Relaxed structures: Ga3AlP4

Biaxial strain was applied to Ga3AlP4 in the (001) plane. Positive strain is tensile. The atoms and the rest of the lattice relaxed, so that the only stress is the imposed one.

Ga3AlP4 (Amm2), -2% biaxial strain in the (001) plane, relaxed in PBE:
{"group": "Amm2", "cell": {"a": 3.818, "b": 7.632, "c": 11.2}, "sites": [["Al", "2b", 0.5, 0, 0.4997], ["Ga", "2b", 0.5, 0, 0.0002], ["Ga", "4d", 0, 0.2499, 0.25], ["P", "2a", 0, 0, 0.3753], ["P", "2a", 0, 0, 0.875], ["P", "4e", 0.5, 0.2494, 0.6249]]}

Ga3AlP4 (Amm2), -1% biaxial strain in the (001) plane, relaxed in PBE:
{"group": "Amm2", "cell": {"a": 3.857, "b": 7.71, "c": 11.106}, "sites": [["Al", "2b", 0.5, 0, 0.4997], ["Ga", "2b", 0.5, 0, 0.0002], ["Ga", "4d", 0, 0.2499, 0.25], ["P", "2a", 0, 0, 0.3754], ["P", "2a", 0, 0, 0.8751], ["P", "4e", 0.5, 0.2494, 0.6248]]}

Ga3AlP4 (Amm2), +1% biaxial strain in the (001) plane, relaxed in PBE:
{"group": "Amm2", "cell": {"a": 3.934, "b": 7.865, "c": 10.913}, "sites": [["Al", "2b", 0.5, 0, 0.4998], ["Ga", "2b", 0.5, 0, 0.0001], ["Ga", "4d", 0, 0.2498, 0.25], ["P", "2a", 0, 0, 0.3757], ["P", "2a", 0, 0, 0.8751], ["P", "4e", 0.5, 0.2495, 0.6247]]}

Ga3AlP4 (Amm2), +2% biaxial strain in the (001) plane, relaxed in PBE:
{"group": "Amm2", "cell": {"a": 3.973, "b": 7.943, "c": 10.815}, "sites": [["Al", "2b", 0.5, 0, 0.4998], ["Ga", "2b", 0.5, 0, 0.0001], ["Ga", "4d", 0, 0.2498, 0.25], ["P", "2a", 0, 0, 0.3759], ["P", "2a", 0, 0, 0.875], ["P", "4e", 0.5, 0.2495, 0.6246]]}

Ga3AlP4 (Amm2), +2% biaxial strain in the (001) plane, other dimensions held, relaxed in PBE:
{"group": "Amm2", "cell": {"a": 3.973, "b": 7.943, "c": 11.012}, "sites": [["Al", "2b", 0.5, 0, 0.4998], ["Ga", "2b", 0.5, 0, 0.0001], ["Ga", "4d", 0, 0.2498, 0.25], ["P", "2a", 0, 0, 0.3758], ["P", "2a", 0, 0, 0.8751], ["P", "4e", 0.5, 0.2494, 0.6246]]}
